Relaxed structures: Mg14GaSn

One point defect at a time was put into Mg14GaSn: Ga-on-Mg antisite (next to 2 Ga and 10 Mg); Mg interstitial; N interstitial. The perfect cell has 32 atoms. Its lattice was held, and the atoms relaxed.

A neutral Ga-on-Mg antisite (next to 2 Ga and 10 Mg) in Mg14GaSn (P-6m2), 32-atom cell, relaxed in r2SCAN:
{"group": "Amm2", "cell": {"a": 20.285, "b": 6.328, "c": 10.961}, "sites": [["Ga", "2a", 0, 0, 0.1687], ["Ga", "2a", 0, 0, 0.6656], ["Ga", "2b", 0.5, 0, 0.6655], ["Mg", "2b", 0.5, 0, 0.1645], ["Mg", "4c", 0.1225, 0, 0.0021], ["Mg", "4c", 0.1243, 0, 0.501], ["Mg", "4c", 0.2479, 0, 0.1665], ["Mg", "4c", 0.3746, 0, 0.9993], ["Mg", "4c", 0.3773, 0, 0.4996], ["Mg", "4d", 0, 0.2485, 0.4237], ["Mg", "4e", 0.5, 0.2483, 0.9157], ["Mg", "8f", 0.118, 0.2484, 0.2489], ["Mg", "8f", 0.2489, 0.2492, 0.9155], ["Mg", "8f", 0.3769, 0.2496, 0.7485], ["Sn", "4c", 0.2489, 0, 0.6674]]}

A neutral Ga-on-Mg antisite (next to 2 Ga and 10 Mg) in Mg14GaSn (P-6m2), 32-atom cell, relaxed in PBEsol:
{"group": "Amm2", "cell": {"a": 20.227, "b": 6.328, "c": 10.961}, "sites": [["Ga", "2a", 0, 0, 0.3347], ["Ga", "2a", 0, 0, 0.8324], ["Ga", "2b", 0.5, 0, 0.3339], ["Mg", "2b", 0.5, 0, 0.835], ["Mg", "4c", 0.1227, 0, 0.9983], ["Mg", "4c", 0.1242, 0, 0.4995], ["Mg", "4c", 0.2481, 0, 0.8334], ["Mg", "4c", 0.3745, 0, 0.0003], ["Mg", "4c", 0.3772, 0, 0.4999], ["Mg", "4d", 0, 0.2488, 0.5769], ["Mg", "4e", 0.5, 0.2483, 0.0836], ["Mg", "8f", 0.1183, 0.2485, 0.7516], ["Mg", "8f", 0.249, 0.2493, 0.0844], ["Mg", "8f", 0.3769, 0.2495, 0.2511], ["Sn", "4c", 0.2489, 0, 0.3326]]}

A neutral N interstitial in Mg14GaSn (P-6m2), 32-atom cell, relaxed in r2SCAN:
{"group": "P3m1", "cell": {"a": 6.328, "c": 20.285}, "sites": [["Ga", "1c", "2/3", "1/3", 0.0008], ["Ga", "1c", "2/3", "1/3", 0.4974], ["Mg", "1b", "1/3", "2/3", 0.1199], ["Mg", "1b", "1/3", "2/3", 0.3726], ["Mg", "1b", "1/3", "2/3", 0.6251], ["Mg", "1b", "1/3", "2/3", 0.8761], ["Mg", "3d", 0.1618, 0.3236, 0.2472], ["Mg", "3d", 0.1665, 0.333, 0.7504], ["Mg", "3d", 0.1667, 0.3335, 0.0002], ["Mg", "3d", 0.1683, 0.3365, 0.4993], ["Mg", "3d", 0.3209, 0.1604, 0.1265], ["Mg", "3d", 0.3339, 0.167, 0.3777], ["Mg", "3d", 0.3341, 0.167, 0.622], ["Mg", "3d", 0.335, 0.1675, 0.878], ["N", "1a", 0, 0, 0.189], ["Sn", "1c", "2/3", "1/3", 0.2534], ["Sn", "1c", "2/3", "1/3", 0.7482]]}

A neutral N interstitial in Mg14GaSn (P-6m2), 32-atom cell, relaxed in PBEsol:
{"group": "P3m1", "cell": {"a": 6.328, "c": 20.227}, "sites": [["Ga", "1c", "2/3", "1/3", 0.0013], ["Ga", "1c", "2/3", "1/3", 0.497], ["Mg", "1b", "1/3", "2/3", 0.1202], ["Mg", "1b", "1/3", "2/3", 0.3727], ["Mg", "1b", "1/3", "2/3", 0.6252], ["Mg", "1b", "1/3", "2/3", 0.876], ["Mg", "3d", 0.1622, 0.3244, 0.2475], ["Mg", "3d", 0.1665, 0.333, 0.7504], ["Mg", "3d", 0.1667, 0.3333, 0.0002], ["Mg", "3d", 0.1683, 0.3366, 0.4993], ["Mg", "3d", 0.3224, 0.1612, 0.1262], ["Mg", "3d", 0.3339, 0.1669, 0.3775], ["Mg", "3d", 0.3342, 0.1671, 0.622], ["Mg", "3d", 0.3353, 0.1676, 0.8779], ["N", "1a", 0, 0, 0.1889], ["Sn", "1c", "2/3", "1/3", 0.2532], ["Sn", "1c", "2/3", "1/3", 0.7482]]}
